Ge2InGa3S8 (C222)

Ge2InGa3S8 was derived from Ge2BiSb3Te8 (C222; itself made from GeSb2Te4 by substitution) by replacing Te by S, then replacing Sb by Ga, then replacing Bi by In.

How was it computed?
We optimised the atoms and lattice with plane-wave PBE in GPAW, keeping the symmetry. For comparison we relaxed it with the machine-learned potential SevenNet-0.

Computing times, on virtual CPUs of a shared server
Method | k-points | One run
PBE (GPAW) | 5×5×4 | 3.7 min on 2 CPUs
r2SCAN (VASP) | 5×5×4 | not given
SevenNet-0 | n/a | under 1 s on 1 CPU
One run is the wall time to compute the 14-atom cell from scratch, at fixed geometry with those k-points, plus any analysis of its bands, orbitals and charges, which differs between methods.

A machine-learned potential finds that this structure, once disturbed, distorts and gains at least 138 meV per atom. The density of states is a broadened average over interpolated bands, and can be 20% or more from the value at the Fermi level itself. The formation energy's elemental references include the S8 molecule.

What does the calculation predict?
Property | Method and value
Formation energy (eV/atom) | PBE gives −0.330, SevenNet-0 gives −0.306
Volume per atom (Å³) | PBE gives 19.92, SevenNet-0 gives 20.88
Density of states within 0.4 eV of E_F (states/eV per atom) | PBE gives 0.22

It has no band gap in PBE.

What is known of its stability?
At 0 K, SevenNet-0 finds it unstable, with imaginary vibration at the zone centre (down to 191i cm⁻¹).

Where are the atoms?
{"space_group": "C222 (No. 21)", "abc_angstrom": [7.453, 10.019, 7.468], "angles": [90, 90, 90], "sites": [["Ge", "4k", 0.25, 0.75, 0.2486], ["Ga", "4k", 0.25, 0.25, 0.2464], ["Ga", "2b", 0, 0.5, 0], ["S", "4g", 0, 0.2611, 0], ["S", "8l", 0.2549, 0.0077, 0.2409], ["S", "4h", 0, 0.2517, 0.5], ["In", "2d", 0, 0, 0.5]]}